Relaxed structures: La2Co3

Biaxial strain was applied to La2Co3 in the (001) plane. Positive strain is tensile. The atoms and the rest of the lattice relaxed, so that the only stress is the imposed one.

La2Co3 (Cmce), spin-polarized, relaxed in PBEsol (Quantum ESPRESSO):
{"group": "Cmce", "cell": {"a": 4.692, "b": 10.131, "c": 7.655}, "sites": [["Co", "4a", 0, 0, 0], ["Co", "8e", 0.25, 0.0879, 0.75], ["La", "8f", 0, 0.1514, 0.4105]]}

La2Co3 (Cmce), -2% biaxial strain in the (001) plane, spin-polarized, relaxed in PBEsol (Quantum ESPRESSO):
{"group": "Cmce", "cell": {"a": 4.598, "b": 9.925, "c": 7.9}, "sites": [["Co", "4a", 0, 0, 0], ["Co", "8e", 0.25, 0.0845, 0.25], ["La", "8f", 0, 0.153, 0.5905]]}

La2Co3 (Cmce), -1% biaxial strain in the (001) plane, spin-polarized, relaxed in PBEsol (Quantum ESPRESSO):
{"group": "Cmce", "cell": {"a": 4.645, "b": 10.026, "c": 7.779}, "sites": [["Co", "4a", 0, 0, 0], ["Co", "8e", 0.25, 0.086, 0.75], ["La", "8f", 0, 0.1522, 0.4099]]}

La2Co3 (Cmce), +1% biaxial strain in the (001) plane, spin-polarized, relaxed in PBEsol (Quantum ESPRESSO):
{"group": "Cmce", "cell": {"a": 4.739, "b": 10.229, "c": 7.517}, "sites": [["Co", "4a", 0, 0, 0], ["Co", "8e", 0.25, 0.0904, 0.25], ["La", "8f", 0, 0.1506, 0.5887]]}

La2Co3 (Cmce), +2% biaxial strain in the (001) plane, spin-polarized, relaxed in PBEsol (Quantum ESPRESSO):
{"group": "Cmce", "cell": {"a": 4.786, "b": 10.33, "c": 7.38}, "sites": [["Co", "4a", 0, 0, 0], ["Co", "8e", 0.25, 0.093, 0.25], ["La", "8f", 0, 0.1499, 0.5876]]}

La2Co3 (Cmce), +2% biaxial strain in the (001) plane, other dimensions held, spin-polarized, relaxed in PBEsol (Quantum ESPRESSO):
{"group": "Cmce", "cell": {"a": 4.786, "b": 10.33, "c": 7.658}, "sites": [["Co", "4a", 0, 0, 0], ["Co", "8e", 0.25, 0.0857, 0.25], ["La", "8f", 0, 0.1506, 0.588]]}
